Relaxed structures: MgRh

In MgRh, every Mg atom was replaced by Al, Mn or In. Each began in the structure of MgRh, and the atoms and the lattice relaxed within its symmetry.

InRh (Pm-3m), held on the lattice of MgRh, relaxed in PBEsol (VASP):
{"group": "Pm-3m", "cell": {"a": 3.084}, "sites": [["In", "1a", 0, 0, 0], ["Rh", "1b", 0.5, 0.5, 0.5]]}
